Relaxed structures: CaPd12

The amount of Cd in CaPd12 was varied, by putting it in place of one Pd atom (15-fold site) in cells of 39 and 13 atoms. In each cell the atoms and the lattice relaxed.

CaPd12 (P6/mmm), relaxed in N12 (VASP):
{"group": "P6/mmm", "cell": {"a": 5.198, "c": 9.05}, "sites": [["Ca", "1a", 0, 0, 0], ["Pd", "2c", "1/3", "2/3", 0], ["Pd", "2d", "1/3", "2/3", 0.5], ["Pd", "2e", 0, 0, 0.3569], ["Pd", "6i", 0, 0.5, 0.2482]]}

CaPd12 (P6/mmm), relaxed in r2SCAN+SOC (our DFT code):
{"group": "P6/mmm", "cell": {"a": 5.23, "c": 9.029}, "sites": [["Ca", "1a", 0, 0, 0], ["Pd", "2c", "1/3", "2/3", 0], ["Pd", "2d", "1/3", "2/3", 0.5], ["Pd", "2e", 0, 0, 0.3563], ["Pd", "6i", 0, 0.5, 0.2486]]}

CaPd12 (P6/mmm), relaxed in HSEsol (our DFT code):
{"group": "P6/mmm", "cell": {"a": 5.155, "c": 9.003}, "sites": [["Ca", "1a", 0, 0, 0], ["Pd", "2c", "1/3", "2/3", 0], ["Pd", "2d", "1/3", "2/3", 0.5], ["Pd", "2e", 0, 0, 0.3571], ["Pd", "6i", 0, 0.5, 0.2486]]}

CaPd12 (P6/mmm), relaxed in HSE06 (our DFT code):
{"group": "P6/mmm", "cell": {"a": 5.208, "c": 9.14}, "sites": [["Ca", "1a", 0, 0, 0], ["Pd", "2c", "1/3", "2/3", 0], ["Pd", "2d", "1/3", "2/3", 0.5], ["Pd", "2e", 0, 0, 0.3575], ["Pd", "6i", 0, 0.5, 0.2484]]}

Cd substituting for Pd (15-fold site) in CaPd12 (P6/mmm), 2.78% Cd, relaxed in r2SCAN (our DFT code):
{"group": "P-62m", "cell": {"a": 9.072, "c": 9.059}, "sites": [["Ca", "3f", 0, 0.3318, 0], ["Cd", "1b", 0, 0, 0.5], ["Pd", "1a", 0, 0, 0], ["Pd", "2c", "1/3", "2/3", 0], ["Pd", "2d", "1/3", "2/3", 0.5], ["Pd", "3f", 0, 0.6599, 0], ["Pd", "3g", 0, 0.6658, 0.5], ["Pd", "6i", 0, 0.333, 0.355], ["Pd", "6i", 0, 0.8324, 0.2461], ["Pd", "12l", 0.1666, 0.6659, 0.2491]]}

Cd substituting for Pd (15-fold site) in CaPd12 (P6/mmm), 2.78% Cd, relaxed in PBEsol (our DFT code):
{"group": "P-62m", "cell": {"a": 8.994, "c": 8.992}, "sites": [["Ca", "3f", 0, 0.6677, 0], ["Cd", "1b", 0, 0, 0.5], ["Pd", "1a", 0, 0, 0], ["Pd", "2c", "1/3", "2/3", 0], ["Pd", "2d", "1/3", "2/3", 0.5], ["Pd", "3f", 0, 0.3383, 0], ["Pd", "3g", 0, 0.3358, 0.5], ["Pd", "6i", 0, 0.1677, 0.2463], ["Pd", "6i", 0, 0.6665, 0.3555], ["Pd", "12l", 0.1666, 0.5006, 0.2489]]}

Cd substituting for Pd (15-fold site) in CaPd12 (P6/mmm), 2.78% Cd, relaxed in N12 (VASP):
{"group": "P-62m", "cell": {"a": 9.019, "c": 9.077}, "sites": [["Ca", "3f", 0, 0.6684, 0], ["Cd", "1b", 0, 0, 0.5], ["Pd", "1a", 0, 0, 0], ["Pd", "2c", "1/3", "2/3", 0], ["Pd", "2d", "1/3", "2/3", 0.5], ["Pd", "3f", 0, 0.3388, 0], ["Pd", "3g", 0, 0.3349, 0.5], ["Pd", "6i", 0, 0.1676, 0.2458], ["Pd", "6i", 0, 0.6666, 0.3559], ["Pd", "12l", 0.1666, 0.5006, 0.2485]]}

Cd substituting for Pd (15-fold site) in CaPd12 (P6/mmm), 2.78% Cd, relaxed in r2SCAN+SOC (our DFT code):
{"group": "P-62m", "cell": {"a": 9.072, "c": 9.058}, "sites": [["Ca", "3f", 0, 0.6681, 0], ["Cd", "1b", 0, 0, 0.5], ["Pd", "1a", 0, 0, 0], ["Pd", "2c", "1/3", "2/3", 0], ["Pd", "2d", "1/3", "2/3", 0.5], ["Pd", "3f", 0, 0.3398, 0], ["Pd", "3g", 0, 0.3346, 0.5], ["Pd", "6i", 0, 0.1676, 0.2462], ["Pd", "6i", 0, 0.6668, 0.3553], ["Pd", "12l", 0.1666, 0.5006, 0.249]]}

Cd substituting for Pd (15-fold site) in CaPd12 (P6/mmm), 2.78% Cd, relaxed in HSEsol (our DFT code):
{"group": "P-62m", "cell": {"a": 8.953, "c": 9.014}, "sites": [["Ca", "3f", 0, 0.3308, 0], ["Cd", "1b", 0, 0, 0.5], ["Pd", "1a", 0, 0, 0], ["Pd", "2c", "1/3", "2/3", 0], ["Pd", "2d", "1/3", "2/3", 0.5], ["Pd", "3f", 0, 0.6575, 0], ["Pd", "3g", 0, 0.6665, 0.5], ["Pd", "6i", 0, 0.333, 0.3564], ["Pd", "6i", 0, 0.8324, 0.2464], ["Pd", "12l", 0.1665, 0.6659, 0.2492]]}

Cd substituting for Pd (15-fold site) in CaPd12 (P6/mmm), 2.78% Cd, relaxed in HSE06 (our DFT code):
{"group": "P-62m", "cell": {"a": 9.055, "c": 9.129}, "sites": [["Ca", "3f", 0, 0.3308, 0], ["Cd", "1b", 0, 0, 0.5], ["Pd", "1a", 0, 0, 0], ["Pd", "2c", "1/3", "2/3", 0], ["Pd", "2d", "1/3", "2/3", 0.5], ["Pd", "3f", 0, 0.6574, 0], ["Pd", "3g", 0, 0.6669, 0.5], ["Pd", "6i", 0, 0.3328, 0.3563], ["Pd", "6i", 0, 0.8324, 0.2462], ["Pd", "12l", 0.1665, 0.6659, 0.2489]]}

Cd substituting for Pd (15-fold site) in CaPd12 (P6/mmm), 8.33% Cd, relaxed in r2SCAN (our DFT code):
{"group": "P-6m2", "cell": {"a": 5.249, "c": 9.142}, "sites": [["Ca", "1a", 0, 0, 0], ["Cd", "1d", "1/3", "2/3", 0.5], ["Pd", "1c", "1/3", "2/3", 0], ["Pd", "1e", "2/3", "1/3", 0], ["Pd", "1f", "2/3", "1/3", 0.5], ["Pd", "2g", 0, 0, 0.353], ["Pd", "6n", 0.5005, 0.0009, 0.2471]]}

Cd substituting for Pd (15-fold site) in CaPd12 (P6/mmm), 8.33% Cd, relaxed in PBEsol (our DFT code):
{"group": "P-6m2", "cell": {"a": 5.205, "c": 9.067}, "sites": [["Ca", "1a", 0, 0, 0], ["Cd", "1d", "1/3", "2/3", 0.5], ["Pd", "1c", "1/3", "2/3", 0], ["Pd", "1e", "2/3", "1/3", 0], ["Pd", "1f", "2/3", "1/3", 0.5], ["Pd", "2g", 0, 0, 0.3539], ["Pd", "6n", 0.5005, 0.001, 0.2469]]}

Cd substituting for Pd (15-fold site) in CaPd12 (P6/mmm), 8.33% Cd, relaxed in N12 (VASP):
{"group": "P-6m2", "cell": {"a": 5.22, "c": 9.165}, "sites": [["Ca", "1a", 0, 0, 0], ["Cd", "1d", "1/3", "2/3", 0.5], ["Pd", "1c", "1/3", "2/3", 0], ["Pd", "1e", "2/3", "1/3", 0], ["Pd", "1f", "2/3", "1/3", 0.5], ["Pd", "2g", 0, 0, 0.354], ["Pd", "6n", 0.5005, 0.001, 0.2464]]}

Cd substituting for Pd (15-fold site) in CaPd12 (P6/mmm), 8.33% Cd, relaxed in r2SCAN+SOC (our DFT code):
{"group": "P-6m2", "cell": {"a": 5.248, "c": 9.145}, "sites": [["Ca", "1a", 0, 0, 0], ["Cd", "1d", "1/3", "2/3", 0.5], ["Pd", "1c", "1/3", "2/3", 0], ["Pd", "1e", "2/3", "1/3", 0], ["Pd", "1f", "2/3", "1/3", 0.5], ["Pd", "2g", 0, 0, 0.3532], ["Pd", "6n", 0.5004, 0.0009, 0.2471]]}

Cd substituting for Pd (15-fold site) in CaPd12 (P6/mmm), 8.33% Cd, relaxed in HSEsol (our DFT code):
{"group": "P-6m2", "cell": {"a": 5.182, "c": 9.111}, "sites": [["Ca", "1a", 0, 0, 0], ["Cd", "1d", "1/3", "2/3", 0.5], ["Pd", "1c", "1/3", "2/3", 0], ["Pd", "1e", "2/3", "1/3", 0], ["Pd", "1f", "2/3", "1/3", 0.5], ["Pd", "2g", 0, 0, 0.3537], ["Pd", "6n", 0.5005, 0.001, 0.2472]]}

Cd substituting for Pd (15-fold site) in CaPd12 (P6/mmm), 8.33% Cd, relaxed in HSE06 (our DFT code):
{"group": "P-6m2", "cell": {"a": 5.242, "c": 9.232}, "sites": [["Ca", "1a", 0, 0, 0], ["Cd", "1d", "1/3", "2/3", 0.5], ["Pd", "1c", "1/3", "2/3", 0], ["Pd", "1e", "2/3", "1/3", 0], ["Pd", "1f", "2/3", "1/3", 0.5], ["Pd", "2g", 0, 0, 0.3529], ["Pd", "6n", 0.5005, 0.001, 0.2472]]}
